Computed properties of TaW3Mo2N6 (P3m1)

TaW3Mo2N6 was modelled from TaW3Mo2P6 (P3m1; itself made from MoP by substitution) by replacing P by N.

Method
The geometry is from r2SCAN (VASP, 520 eV cutoff) under symmetry constraints. Values from PBEsol (Quantum ESPRESSO) and the machine-learned potential MACE-MPA-0 follow a separate relaxation.

Computing times, on virtual CPUs of a shared Intel Xeon server
Method | k-points | One run
r2SCAN (VASP) | 14×14×2 | not given
r2SCAN (GPAW) | 14×14×2 | 4.8 min on 8 CPUs
PBEsol (Quantum ESPRESSO) | 14×14×2 | not given
MACE-MPA-0 | n/a | under 1 s on 1 CPU
One run is the wall time to compute the 12-atom cell from scratch, at fixed geometry with those k-points, plus any analysis of its bands, orbitals and charges, which differs between methods.

The density of states is a broadened average over interpolated bands, and can be 20% or more from the value at the Fermi level itself.

Structure
data_TaW3Mo2N6
_symmetry_space_group_name_H-M 'P3m1'
_symmetry_Int_Tables_number 156
_cell_length_a 2.879
_cell_length_b 2.879
_cell_length_c 17.254
_cell_angle_alpha 90
_cell_angle_beta 90
_cell_angle_gamma 120
loop_
_atom_site_label
_atom_site_fract_x
_atom_site_fract_y
_atom_site_fract_z
N1 0.3333 0.6667 0.9163
N2 0.3333 0.6667 0.7515
N3 0.3333 0.6667 0.5834
N4 0.3333 0.6667 0.4143
N5 0.3333 0.6667 0.254
N6 0.3333 0.6667 0.0801
Mo1 0 0 0.4992
Mo2 0 0 0.167
Ta1 0 0 0.666
W1 0 0 0.0008
W2 0 0 0.834
W3 0 0 0.3335

Properties
Method | Formation energy (eV/atom) | Volume per atom (Å³) | Bulk modulus (GPa) | Density of states within 0.4 eV of E_F (states/eV per atom)
r2SCAN | −0.450 | 10.32 | n/a | 0.49
PBEsol | −0.551 | 10.12 | n/a | 0.49
MACE-MPA-0 | −0.432 | 10.07 | 423 | n/a

It has no band gap in r2SCAN, and the states at the Fermi level are mainly Mo d and W d.

Stability
At 0 K, MACE-MPA-0 finds no imaginary vibration in a supercell of 48 atoms.